Relaxed structures: Be3HgSe4

In Be3HgSe4, every Se atom was replaced by S or Te. Each began in the structure of Be3HgSe4, and the atoms and the lattice relaxed within its symmetry.

Be3HgSe4 (P-43m), relaxed in HSE06 (our DFT code):
{"group": "P-43m", "cell": {"a": 5.416}, "sites": [["Be", "3d", 0, 0, 0.5], ["Hg", "1b", 0.5, 0.5, 0.5], ["Se", "4e", 0.2265, 0.2265, 0.7735]]}

Be3HgSe4 (P-43m), relaxed in PBE0 (VASP):
{"group": "P-43m", "cell": {"a": 5.416}, "sites": [["Be", "3d", 0, 0, 0.5], ["Hg", "1b", 0.5, 0.5, 0.5], ["Se", "4e", 0.2263, 0.2263, 0.7737]]}

Be3HgS4 (P-43m), relaxed in HSE06 (our DFT code):
{"group": "P-43m", "cell": {"a": 5.132}, "sites": [["Be", "3d", 0, 0, 0.5], ["Hg", "1b", 0.5, 0.5, 0.5], ["S", "4e", 0.2246, 0.2246, 0.7754]]}

Be3HgS4 (P-43m), relaxed in LDA (GPAW):
{"group": "P-43m", "cell": {"a": 5.071}, "sites": [["Be", "3d", 0, 0, 0.5], ["Hg", "1b", 0.5, 0.5, 0.5], ["S", "4e", 0.2239, 0.2239, 0.7761]]}

Be3HgS4 (P-43m), relaxed in SCAN (VASP):
{"group": "P-43m", "cell": {"a": 5.13}, "sites": [["Be", "3d", 0, 0, 0.5], ["Hg", "1b", 0.5, 0.5, 0.5], ["S", "4e", 0.2246, 0.2246, 0.7754]]}

Be3HgS4 (P-43m), relaxed in PBE0 (VASP):
{"group": "P-43m", "cell": {"a": 5.133}, "sites": [["Be", "3d", 0, 0, 0.5], ["Hg", "1b", 0.5, 0.5, 0.5], ["S", "4e", 0.2243, 0.2243, 0.7757]]}

Be3HgTe4 (P-43m), relaxed in HSE06 (our DFT code):
{"group": "P-43m", "cell": {"a": 5.873}, "sites": [["Be", "3d", 0, 0, 0.5], ["Hg", "1b", 0.5, 0.5, 0.5], ["Te", "4e", 0.2306, 0.2306, 0.7694]]}

Be3HgTe4 (P-43m), relaxed in SCAN (VASP):
{"group": "P-43m", "cell": {"a": 5.857}, "sites": [["Be", "3d", 0, 0, 0.5], ["Hg", "1b", 0.5, 0.5, 0.5], ["Te", "4e", 0.2318, 0.2318, 0.7682]]}

Be3HgS4 (P-43m), held on the lattice of Be3HgSe4, relaxed in HSE06 (our DFT code):
{"group": "P-43m", "cell": {"a": 5.416}, "sites": [["Be", "3d", 0, 0, 0.5], ["Hg", "1b", 0.5, 0.5, 0.5], ["S", "4e", 0.2267, 0.2267, 0.7733]]}

Be3HgS4 (P-43m), held on the lattice of Be3HgSe4, relaxed in PBEsol (our DFT code):
{"group": "P-43m", "cell": {"a": 5.389}, "sites": [["Be", "3d", 0, 0, 0.5], ["Hg", "1b", 0.5, 0.5, 0.5], ["S", "4e", 0.2263, 0.2263, 0.7737]]}

Be3HgS4 (P-43m), held on the lattice of Be3HgSe4, relaxed in r2SCAN (our DFT code):
{"group": "P-43m", "cell": {"a": 5.428}, "sites": [["Be", "3d", 0, 0, 0.5], ["Hg", "1b", 0.5, 0.5, 0.5], ["S", "4e", 0.2265, 0.2265, 0.7735]]}

Be3HgS4 (P-43m), held on the lattice of Be3HgSe4, relaxed in SCAN (VASP):
{"group": "P-43m", "cell": {"a": 5.411}, "sites": [["Be", "3d", 0, 0, 0.5], ["Hg", "1b", 0.5, 0.5, 0.5], ["S", "4e", 0.2267, 0.2267, 0.7733]]}
